Relaxed structures: SrMg2As2

In SrMg2As2, every As atom was replaced by P, Sb or Bi. Each began in the structure of SrMg2As2, and the atoms and the lattice relaxed within its symmetry.

SrMg2P2 (P-3m1), relaxed in PBE (VASP):
{"group": "P-3m1", "cell": {"a": 4.312, "c": 7.268}, "sites": [["Mg", "2d", "1/3", "2/3", 0.6288], ["P", "2d", "1/3", "2/3", 0.2647], ["Sr", "1a", 0, 0, 0]]}

SrMg2P2 (P-3m1), held on the lattice of SrMg2As2, relaxed in PBE (VASP):
{"group": "P-3m1", "cell": {"a": 4.443, "c": 7.448}, "sites": [["Mg", "2d", "1/3", "2/3", 0.628], ["P", "2d", "1/3", "2/3", 0.2677], ["Sr", "1a", 0, 0, 0]]}
